Relaxed structures: ZrCu6Ga6

One point defect at a time was put into ZrCu6Ga6: Cu vacancy (site 1 of 2); Ga-on-Cu antisite (site 1 of 2); Ga vacancy (site 1 of 3). The perfect cell has 26 atoms. Its lattice was held, and the atoms relaxed.

A neutral Cu vacancy (site 1 of 2) in ZrCu6Ga6 (C2/m), 26-atom cell, relaxed in r2SCAN:
25
Lattice="2.5641 4.1437 -4.251 -2.5641 4.1437 4.251 7.6924 4.1437 4.251" pbc="T T T"
Cu 1.301 6.214 -2.065
Cu 3.845 6.212 -2.082
Ga 2.614 4.183 -1.304
Ga -0.012 2.862 0.023
Ga 0.022 5.438 0.015
Ga 5.106 5.438 -0.015
Cu 7.692 6.305 0
Ga 2.514 4.183 1.304
Ga 2.557 8.212 1.363
Ga 7.701 8.293 1.525
Cu 3.828 2.07 2.123
Cu -1.264 6.214 2.128
Cu 1.283 6.212 2.082
Cu 3.827 6.214 2.065
Cu 6.403 6.223 2.118
Ga 5.12 4.15 2.726
Ga 0.007 4.068 2.888
Ga 5.085 8.288 2.908
Zr 2.593 4.161 4.233
Ga 2.576 7.006 4.228
Zr 7.663 4.161 4.269
Cu 5.128 6.122 4.251
Cu 0 6.151 4.251
Ga 5.171 8.288 5.594
Cu 3.854 6.223 6.384

A neutral Cu vacancy (site 1 of 2) in ZrCu6Ga6 (C2/m), 26-atom cell, relaxed in PBEsol:
25
Lattice="2.5492 4.1296 -4.2365 -2.5492 4.1296 4.2365 7.6477 4.1296 4.2366" pbc="T T T"
Cu 1.292 6.194 -2.059
Cu 3.823 6.19 -2.079
Cu 6.355 6.19 -2.12
Ga 2.594 4.171 -1.303
Ga -0.009 2.849 0.022
Ga 0.031 5.428 0.016
Ga 5.068 5.428 -0.016
Cu 7.648 6.285 0
Ga 2.505 4.171 1.303
Ga 2.541 8.179 1.354
Ga 7.657 8.264 1.516
Cu -1.256 6.19 2.12
Cu 1.276 6.19 2.079
Cu 3.806 6.194 2.059
Cu 6.365 6.202 2.11
Ga 5.089 4.135 2.721
Ga 0.008 4.049 2.883
Ga 5.06 8.26 2.894
Zr 2.58 4.148 4.219
Cu 0 6.127 4.237
Cu 5.098 6.1 4.237
Ga 2.559 6.979 4.214
Zr 7.617 4.148 4.254
Ga 5.137 8.26 5.58
Cu 3.832 6.202 6.363

A neutral Ga-on-Cu antisite (site 1 of 2) in ZrCu6Ga6 (C2/m), 26-atom cell, relaxed in r2SCAN:
26
Lattice="2.5641 4.1437 -4.251 -2.5641 4.1437 4.251 7.6924 4.1437 4.251" pbc="T T T"
Cu 1.273 6.206 -2.113
Cu 3.83 6.219 -2.104
Ga 2.529 4.085 -1.356
Ga 0.009 2.855 0.005
Ga 5.243 5.398 0.017
Cu 7.692 6.275 0
Ga 2.564 6.356 0
Zr 0.033 8.273 0.005
Zr 5.096 8.273 -0.005
Ga 2.599 4.085 1.356
Ga 7.685 8.296 1.437
Ga 2.57 8.349 1.621
Cu 1.298 6.219 2.104
Cu 3.855 6.206 2.113
Cu 6.412 6.225 2.137
Cu 8.951 6.23 2.123
Ga -0.006 4.205 2.63
Ga 5.136 4.152 2.814
Ga 5.16 8.286 2.9
Ga 2.555 6.998 4.246
Ga 7.578 9.541 4.234
Cu 0 6.103 4.251
Cu 5.128 6.174 4.251
Ga 5.096 8.287 5.602
Cu 1.306 6.23 6.379
Cu 3.845 6.225 6.365

A neutral Ga-on-Cu antisite (site 1 of 2) in ZrCu6Ga6 (C2/m), 26-atom cell, relaxed in PBEsol:
26
Lattice="2.5492 4.1296 -4.2365 -2.5492 4.1296 4.2365 7.6477 4.1296 4.2366" pbc="T T T"
Cu 1.266 6.184 -2.106
Cu 3.808 6.199 -2.097
Ga 2.517 4.072 -1.354
Ga 0.008 2.839 0.004
Ga 5.206 5.381 0.018
Ga 2.549 6.34 0
Cu 7.648 6.255 0
Zr 0.033 8.244 0.006
Zr 5.065 8.244 -0.006
Ga 2.582 4.072 1.354
Ga 7.64 8.267 1.431
Ga 2.556 8.321 1.611
Cu 3.846 2.08 2.122
Cu 1.29 6.199 2.097
Cu 3.832 6.184 2.106
Cu 6.374 6.203 2.129
Cu 8.9 6.21 2.114
Ga -0.006 4.192 2.625
Ga 5.106 4.137 2.806
Ga 5.128 8.258 2.886
Cu 0 6.079 4.237
Cu 5.098 6.15 4.237
Ga 2.541 6.968 4.233
Ga 7.54 9.511 4.219
Ga 5.069 8.258 5.587
Cu 3.823 6.203 6.344

A neutral Ga vacancy (site 1 of 3) in ZrCu6Ga6 (C2/m), 26-atom cell, relaxed in r2SCAN:
25
Lattice="2.5641 4.1437 -4.251 -2.5641 4.1437 4.251 7.6924 4.1437 4.251" pbc="T T T"
Cu 1.271 2.073 -2.106
Cu 3.83 6.179 -2.149
Ga 2.476 4.128 -1.323
Zr 0 0.114 0
Ga 5.128 5.415 0
Ga 0 5.541 0
Cu 2.585 6.347 -0.017
Cu 7.672 6.347 0.017
Zr 5.128 8.275 0
Ga 2.474 4.107 1.301
Ga 2.571 8.296 1.538
Ga 7.684 8.283 1.635
Cu -1.271 2.073 2.106
Cu 1.277 6.238 2.102
Cu 3.838 6.198 2.115
Cu 6.427 6.179 2.149
Cu 3.855 10.342 2.136
Cu 6.416 10.382 2.149
Ga 0.009 4.139 2.616
Ga 5.121 4.152 2.713
Ga 5.218 8.251 2.95
Cu 0.031 6.071 4.24
Cu 5.097 6.071 4.262
Ga 2.564 6.986 4.251
Ga 5.216 8.272 5.574

A neutral Ga vacancy (site 1 of 3) in ZrCu6Ga6 (C2/m), 26-atom cell, relaxed in PBEsol:
25
Lattice="2.5492 4.1296 -4.2365 -2.5492 4.1296 4.2365 7.6477 4.1296 4.2366" pbc="T T T"
Cu 1.261 2.065 -2.093
Cu 3.807 6.161 -2.149
Ga 2.477 4.114 -1.328
Zr 0 0.115 0
Ga 5.098 5.403 0
Ga 0 5.514 0
Cu 2.57 6.319 -0.019
Cu 7.627 6.319 0.019
Zr 5.098 8.248 0
Ga 2.473 4.095 1.302
Ga 2.556 8.266 1.515
Ga 7.64 8.254 1.609
Cu 1.27 6.212 2.092
Cu 3.817 6.178 2.108
Cu 6.389 6.161 2.149
Cu 3.831 10.307 2.128
Cu 6.378 10.342 2.144
Ga 0.008 4.124 2.628
Ga 5.092 4.136 2.722
Ga 5.175 8.225 2.934
Cu 0.031 6.057 4.224
Cu 5.067 6.057 4.249
Ga 2.549 6.961 4.237
Ga 5.171 8.244 5.565
Cu 6.387 6.195 6.329
